Relaxed structures: Zr2Ir2NiCuAl2

The amount of Hf in Zr2Ir2NiCuAl2 was varied, by putting it in place of one Zr atom in cells of 32 and 16 atoms. In each cell the atoms and the lattice relaxed.

Zr2Ir2NiCuAl2 (P-4m2), relaxed in HSEsol:
{"group": "P-4m2", "cell": {"a": 4.371, "c": 6.264}, "sites": [["Al", "2g", 0, 0.5, 0.7497], ["Cu", "1c", 0.5, 0.5, 0.5], ["Ir", "1b", 0.5, 0.5, 0], ["Ir", "1d", 0, 0, 0.5], ["Ni", "1a", 0, 0, 0], ["Zr", "2g", 0, 0.5, 0.2471]]}

Zr2Ir2NiCuAl2 (P-4m2), relaxed in HSE06:
{"group": "P-4m2", "cell": {"a": 4.402, "c": 6.306}, "sites": [["Al", "2g", 0, 0.5, 0.7496], ["Cu", "1c", 0.5, 0.5, 0.5], ["Ir", "1b", 0.5, 0.5, 0], ["Ir", "1d", 0, 0, 0.5], ["Ni", "1a", 0, 0, 0], ["Zr", "2g", 0, 0.5, 0.2471]]}

Hf substituting for Zr in Zr2Ir2NiCuAl2 (P-4m2), 12.5% Hf, relaxed in r2SCAN:
32
Lattice="0 8.851 0 -8.8469 0 0 4.4234 4.4255 6.2522" pbc="T T T"
Ni 0 0.056 0.047
Ir -6.654 2.213 0.028
Ir -2.193 2.213 0.028
Ni 0 4.37 0.047
Zr -4.423 6.638 1.519
Zr 0 6.638 1.54
Zr -4.423 2.213 1.556
Hf 0 2.213 1.574
Al -6.639 4.423 1.562
Al -2.208 4.423 1.562
Al -6.639 8.854 1.562
Al -2.208 8.854 1.562
Ir -4.423 4.439 3.113
Ir 0 4.429 3.132
Cu -6.625 6.638 3.104
Cu -2.222 6.638 3.104
Ir -4.423 8.838 3.113
Ir 0 8.847 3.132
Cu -2.197 11.064 3.132
Cu 2.197 11.064 3.132
Zr -2.221 4.436 4.705
Zr 2.221 4.436 4.705
Al -4.423 6.638 4.698
Al 0 6.638 4.693
Zr -2.221 8.841 4.705
Zr 2.221 8.841 4.705
Al -4.423 11.064 4.684
Al 0 11.064 4.684
Ni 0 4.458 6.225
Ni 0 8.819 6.225
Ir -2.223 11.064 6.229
Ir 2.223 11.064 6.229

Hf substituting for Zr in Zr2Ir2NiCuAl2 (P-4m2), 12.5% Hf, relaxed in PBEsol:
32
Lattice="0 8.8116 0 -8.8089 0 0 4.4045 4.4058 6.2202" pbc="T T T"
Ni 0 0.045 0.034
Ir -6.623 2.203 0.021
Ir -2.186 2.203 0.021
Ni 0 4.361 0.034
Zr -4.404 2.203 1.543
Zr -4.404 6.609 1.521
Zr 0 6.609 1.531
Hf 0 2.203 1.558
Al -6.609 4.405 1.553
Al -2.2 4.405 1.553
Al -6.609 8.812 1.553
Al -2.2 8.812 1.553
Cu -2.189 2.203 3.111
Cu 2.189 2.203 3.111
Ir -4.404 4.413 3.102
Ir 0 4.407 3.112
Cu -6.602 6.609 3.095
Cu -2.207 6.609 3.095
Ir -4.404 8.804 3.102
Ir 0 8.81 3.112
Zr -2.209 4.413 4.682
Zr 2.209 4.413 4.682
Al -4.404 6.609 4.671
Al 0 6.609 4.669
Zr -2.209 8.804 4.682
Zr 2.209 8.804 4.682
Al -4.404 11.014 4.663
Al 0 11.014 4.663
Ni 0 4.425 6.202
Ni 0 8.792 6.202
Ir -2.209 11.014 6.204
Ir 2.209 11.014 6.204

Hf substituting for Zr in Zr2Ir2NiCuAl2 (P-4m2), 12.5% Hf, relaxed in HSEsol (doubtful: the cells may differ in a second way, such as a distortion that only some of them made, so their differences needn't come from the stated change):
32
Lattice="0 8.7604 0 -8.7321 0 0 4.366 4.3802 6.2568" pbc="T T T"
Ir -6.613 2.19 0.048
Ir -2.119 2.19 0.048
Ni 0 4.307 0.178
Ni 0 8.834 0.178
Zr -4.366 6.57 1.442
Zr -4.366 2.19 1.515
Al -6.559 4.378 1.563
Al -2.173 4.378 1.563
Zr 0 6.57 1.566
Al -6.559 8.762 1.563
Al -2.173 8.762 1.563
Hf 0 2.19 1.653
Ir -4.366 4.413 3.04
Ir -4.366 8.727 3.04
Cu -6.482 6.57 3.083
Cu -2.25 6.57 3.083
Ir 0 4.406 3.193
Ir 0 8.735 3.193
Cu -6.496 10.951 3.159
Cu -2.236 10.951 3.159
Zr -2.233 4.405 4.712
Zr 2.233 4.405 4.712
Al -4.366 6.57 4.706
Al 0 6.57 4.704
Zr -2.233 8.736 4.712
Zr 2.233 8.736 4.712
Al -4.366 10.951 4.669
Al 0 10.951 4.688
Ni 0 4.439 6.133
Ni 0 8.701 6.133
Ir -2.237 10.951 6.199
Ir 2.237 10.951 6.199

Hf substituting for Zr in Zr2Ir2NiCuAl2 (P-4m2), 12.5% Hf, relaxed in HSE06 (doubtful: the cells may differ in a second way, such as a distortion that only some of them made, so their differences needn't come from the stated change):
32
Lattice="0 8.8213 0 -8.7862 0 0 4.3931 4.4106 6.3072" pbc="T T T"
Ir -6.657 2.205 0.049
Ir -2.129 2.205 0.049
Ni 0 4.339 0.186
Ni 0 8.893 0.186
Zr -4.393 6.616 1.448
Zr -4.393 2.205 1.525
Al -6.599 4.409 1.575
Al -2.187 4.409 1.575
Zr 0 6.616 1.58
Al -6.599 8.823 1.575
Al -2.187 8.823 1.575
Hf 0 2.205 1.67
Ir -4.393 4.446 3.056
Cu -6.52 6.616 3.108
Cu -2.267 6.616 3.108
Ir -4.393 8.786 3.056
Ir 0 4.439 3.222
Ir 0 8.793 3.222
Cu -6.533 11.027 3.188
Cu -2.253 11.027 3.188
Zr -2.25 4.436 4.75
Zr 2.25 4.436 4.75
Al -4.393 6.616 4.744
Al 0 6.616 4.742
Zr -2.25 8.796 4.75
Zr 2.25 8.796 4.75
Al -4.393 11.027 4.708
Al 0 11.027 4.726
Ni 0 4.471 6.182
Ni 0 8.761 6.182
Ir -2.254 11.027 6.245
Ir 2.254 11.027 6.245

Hf substituting for Zr in Zr2Ir2NiCuAl2 (P-4m2), 25% Hf, relaxed in r2SCAN:
16
Lattice="-4.4277 4.4292 0 -4.4277 -4.4292 0 4.4277 0 6.2283" pbc="T T T"
Ni -4.428 -4.406 0.019
Ir -6.63 -2.215 0.005
Ir -2.225 -2.215 0.005
Ni -4.428 -0.023 0.019
Hf -4.428 -2.215 1.541
Zr -4.428 2.215 1.541
Al -6.642 0 1.558
Al -2.214 0 1.558
Cu -2.236 -2.215 3.098
Ir -4.428 -0.009 3.107
Ir 0 0.009 3.107
Cu -2.192 2.215 3.098
Al 0 -2.215 4.671
Zr -2.214 0 4.686
Zr 2.214 0 4.686
Al 0 2.215 4.669

Hf substituting for Zr in Zr2Ir2NiCuAl2 (P-4m2), 25% Hf, relaxed in PBEsol:
16
Lattice="-4.4092 4.4109 0 -4.4092 -4.4109 0 4.4092 0 6.196" pbc="T T T"
Ni -4.409 -4.391 0.016
Ir -6.604 -2.205 0.004
Ir -2.214 -2.205 0.004
Ni -4.409 -0.019 0.016
Hf -4.409 -2.205 1.532
Al -6.614 0 1.549
Al -2.205 0 1.549
Zr -4.409 2.205 1.533
Cu -2.224 -2.205 3.084
Ir -4.409 -0.008 3.092
Ir 0 0.008 3.092
Cu -2.185 2.205 3.084
Al 0 -2.205 4.645
Al 0 2.205 4.648
Zr -2.205 0 4.663
Zr 2.205 0 4.663

Hf substituting for Zr in Zr2Ir2NiCuAl2 (P-4m2), 25% Hf, relaxed in HSEsol:
16
Lattice="-4.4179 4.4176 0 -4.4179 -4.4176 0 4.4179 0 6.1168" pbc="T T T"
Ni -4.418 -4.396 0.011
Ir -6.618 -2.209 0.003
Ir -2.218 -2.209 0.003
Ni -4.418 -0.022 0.011
Hf -4.418 -2.209 1.51
Al -6.627 0 1.533
Al -2.209 0 1.533
Zr -4.418 2.209 1.505
Cu -2.221 -2.209 3.048
Cu -2.196 2.209 3.048
Ir -4.418 -0.005 3.055
Ir 0 0.005 3.055
Al 0 -2.209 4.585
Zr -2.209 0 4.609
Zr 2.209 0 4.609
Al 0 2.209 4.582

Hf substituting for Zr in Zr2Ir2NiCuAl2 (P-4m2), 25% Hf, relaxed in HSE06:
16
Lattice="-4.4471 4.4499 0 -4.4471 -4.4499 0 4.4471 0 6.1605" pbc="T T T"
Ni -4.447 -4.43 0.013
Ir -6.662 -2.225 0.001
Ir -2.232 -2.225 0.001
Ni -4.447 -0.02 0.013
Hf -4.447 -2.225 1.52
Al -6.671 0 1.545
Al -2.224 0 1.545
Zr -4.447 2.225 1.515
Cu -2.234 -2.225 3.072
Ir -4.447 -0.004 3.076
Ir 0 0.004 3.076
Cu -2.213 2.225 3.072
Al 0 -2.225 4.617
Zr -2.224 0 4.642
Zr 2.224 0 4.642
Al 0 2.225 4.613
